Relaxed structures: Fe3AlSi2

Superlattices of Fe3AlSi2 and Fe3AlGe2 were built with (110) interfaces. Each has n planes of Si and then n of Ge, and n was varied. Indices refer to the conventional cell of the ordered crystal (P4/mmm). Each stands free: its atoms and lattice relaxed, so the two kinds of layer share one in-plane lattice. The two pure crystals are given unstrained, in the same structure.

Fe3AlSi2 (P4/mmm), relaxed in PBEsol (GPAW):
{"group": "P4/mmm", "cell": {"a": 2.773, "c": 8.346}, "sites": [["Al", "1d", 0.5, 0.5, 0.5], ["Fe", "1a", 0, 0, 0], ["Fe", "2g", 0, 0, 0.32], ["Si", "2h", 0.5, 0.5, 0.1669]]}

Fe3AlSiGe (P4/mmm), 1 + 1 superlattice, relaxed in PBEsol (GPAW):
{"group": "P4/mmm", "cell": {"a": 3.982, "c": 8.43}, "sites": [["Al", "1b", 0, 0, 0.5], ["Al", "1d", 0.5, 0.5, 0.5], ["Fe", "2f", 0, 0.5, 0], ["Fe", "4i", 0, 0.5, 0.3231], ["Ge", "2h", 0.5, 0.5, 0.1694], ["Si", "2g", 0, 0, 0.1694]]}

Fe3AlSiGe (Pmma), 2 + 2 superlattice, relaxed in PBEsol (GPAW):
{"group": "Pmma", "cell": {"a": 3.979, "b": 8.428, "c": 7.975}, "sites": [["Al", "2f", 0.25, 0.5, 0.3753], ["Al", "2f", 0.25, 0.5, 0.8746], ["Fe", "2e", 0.25, 0, 0.1339], ["Fe", "2e", 0.25, 0, 0.6193], ["Fe", "4k", 0.25, 0.3226, 0.6218], ["Fe", "4k", 0.25, 0.3236, 0.1281], ["Ge", "4k", 0.25, 0.1696, 0.8717], ["Si", "4k", 0.25, 0.169, 0.3794]]}

Fe3AlGe2 (P4/mmm), relaxed in PBEsol (GPAW):
{"group": "P4/mmm", "cell": {"a": 2.859, "c": 8.523}, "sites": [["Al", "1d", 0.5, 0.5, 0.5], ["Fe", "1a", 0, 0, 0], ["Fe", "2g", 0, 0, 0.3272], ["Ge", "2h", 0.5, 0.5, 0.1712]]}
